Crystal record: RbK2MnF7 (P4/mbm)

The starting structure is that of Rb3CrF7 (P4/mbm), with Cr replaced by Mn, and the Rb on one of its sites replaced by K.

VASP relaxed the atoms and the lattice in PBE+U, with PBE PAW potentials (F, K_sv, Mn_pv, Rb_sv), a 520 eV cutoff, Gaussian smearing of 0.05 eV, U = 3.9 eV on Mn d and 3×3×4 k-points along the computed cell's own vectors. r2SCAN was run once at that geometry, with no U, from the same starting spins. The spins are collinear and spin–orbit coupling is left out, so no moment has an orbital part. An atom's moment is the part within a sphere round it, so the atoms' moments needn't add up to the cell's. In a test, such moments on V to Ni lay typically 0.2 to 0.4 μB from measured ordered moments. In a test, a search of spin orders like the one below ended with antiparallel spins for three in four known antiferromagnets, and with parallel ones for seven in eight ferromagnets.

Computing times, on virtual CPUs of a shared Intel Xeon server
Method | k-points | Work | Runs | Total CPU time
PBE+U (VASP) | 3×3×4 | 1 cell of 22 atoms, relaxed | 3 | 63 min
r2SCAN (VASP) | 3×3×4 | 1 cell of 22 atoms, fixed geometry | 1 | 68 min
A total includes any relaxation, mostly from another method's geometry, and further runs for band edges, spin states, other properties or references, whose cells and meshes can differ.

The PBE+U formation energy is against the pure elements, each relaxed by the same method but with no U on Mn. It includes the fitted corrections of Wang et al. (2021) that the Materials Project uses: −0.462 eV for each F and −1.668 eV for each Mn. In a test on known compounds, such values lay typically 0.05 eV per atom from measured enthalpies, and over 0.18 in one case of ten. It doesn't show whether the crystal is stable against other compounds.

Property | Method and value
Net spin moment of the 22-atom cell | PBE+U gives 6.00 μB, r2SCAN gives 6.00 μB
Formation energy | PBE+U gives −2.914 eV/atom
Volume | PBE+U gives 16.93 Å³ per atom

In PBE+U the state given has parallel spins, and a gap at the computed k-points. Its spins started with sizes of 5 μB on Mn. The crystal was first relaxed from a start with parallel spins, and one other pattern of signs was then tried at that geometry. The first state is the one given. The other had antiparallel spins that cancel, and lay 1 meV per atom of Mn above it. So small a difference leaves the true order open. The relaxation kept the symmetry of the atoms and their starting spins. Any distortions of under 0.02 Å were then averaged out.

The crystal is tetragonal, P4/mbm (No. 127), with a = 8.031 Å, c = 5.774 Å. These and the sites are of the conventional cell, and the computed one has 22 atoms.

Element | Site | Position | Spin moment in PBE+U (μB) | Spin moment in r2SCAN (μB)
F | 8k | 0.1124, 0.3876, 0.2301 | 0.00 | 0.02
F | 2b | 0, 0, 1/2 | 0.00 | 0.00
F | 4g | 0.3381, 0.1619, 0 | 0.00 | 0.02
K | 4h | 0.3080, 0.1920, 1/2 | 0.00 | 0.00
Mn | 2d | 0, 1/2, 0 | 2.96 | 2.82
Rb | 2a | 0, 0, 0 | 0.00 | 0.00